Relaxed structures: Sb8Se6Te5S

Biaxial strain was applied to a sheet of Sb8Se6Te5S in its plane. Positive strain is tensile. Only the atoms relaxed in the strained cells.

A sheet of Sb8Se6Te5S, relaxed in LDA (VASP):
20
Lattice="11.2881 0 0 0 4.0462 0 0 0 24.936" pbc="T T F"
S 9.032 0 7.016
Sb 10.514 2.023 7.804
Se 6.144 2.023 7.89
Te 1.478 0 8.805
Sb 7.46 0 9.108
Sb 3.763 2.023 9.74
Se 9.538 2.023 10.207
Te 5.175 0 11.265
Sb 0.264 0 11.36
Te 2.221 2.023 12.229
Se 7.991 0 13
Sb 6.249 2.023 13.847
Se 10.824 2.023 14.107
Se 4.321 0 14.964
Sb 9.41 0 15.296
Sb 1.892 2.023 15.914
Se 7.421 2.023 16.205
Sb 5.409 0 17.311
Te 0.571 0 17.437
Te 3.607 2.023 18.347

A sheet of Sb8Se6Te5S, +1% biaxial strain in its plane, relaxed in LDA (VASP):
20
Lattice="11.4008 0 0 0 4.0867 0 0 0 24.936" pbc="T T F"
S 9.125 0 7.113
Sb 10.617 2.043 7.864
Se 6.264 2.043 7.98
Te 1.48 0 8.824
Sb 7.561 0 9.195
Sb 3.796 2.043 9.755
Se 9.664 2.043 10.271
Te 5.179 0 11.276
Sb 0.269 0 11.378
Te 2.227 2.043 12.227
Se 8.05 0 12.981
Sb 6.309 2.043 13.823
Se 10.895 2.043 14.087
Se 4.395 0 14.913
Sb 9.484 0 15.261
Sb 1.907 2.043 15.842
Se 7.483 2.043 16.175
Sb 5.458 0 17.267
Te 0.609 0 17.361
Te 3.643 2.043 18.259

A sheet of Sb8Se6Te5S, +2% biaxial strain in its plane, relaxed in LDA (VASP):
20
Lattice="11.5137 0 0 0 4.1272 0 0 0 24.936" pbc="T T F"
S 9.22 0 7.199
Sb 10.721 2.064 7.917
Se 6.378 2.064 8.064
Te 1.478 0 8.84
Sb 7.661 0 9.269
Sb 3.83 2.064 9.77
Se 9.789 2.064 10.327
Te 5.189 0 11.282
Sb 0.271 0 11.393
Te 2.23 2.064 12.222
Se 8.112 0 12.966
Sb 6.37 2.064 13.802
Se 10.97 2.064 14.075
Se 4.472 0 14.864
Sb 9.558 0 15.229
Sb 1.919 2.064 15.784
Se 7.545 2.064 16.146
Sb 5.507 0 17.226
Te 0.646 0 17.297
Te 3.684 2.064 18.181

A sheet of Sb8Se6Te5S, +3% biaxial strain in its plane, relaxed in LDA (VASP):
20
Lattice="11.6265 0 0 0 4.1676 0 0 0 24.936" pbc="T T F"
S 9.318 0 7.272
Sb 10.826 2.084 7.959
Se 6.488 2.084 8.136
Te 1.474 0 8.852
Sb 7.761 0 9.326
Sb 3.862 2.084 9.788
Se 9.916 2.084 10.373
Te 5.207 0 11.28
Sb 0.27 0 11.402
Te 2.232 2.084 12.213
Se 8.175 0 12.958
Sb 6.431 2.084 13.786
Se 11.047 2.084 14.071
Se 4.549 0 14.82
Sb 9.632 0 15.202
Sb 1.927 2.084 15.741
Se 7.605 2.084 16.122
Te 0.678 0 17.245
Sb 5.556 0 17.192
Te 3.726 2.084 18.112
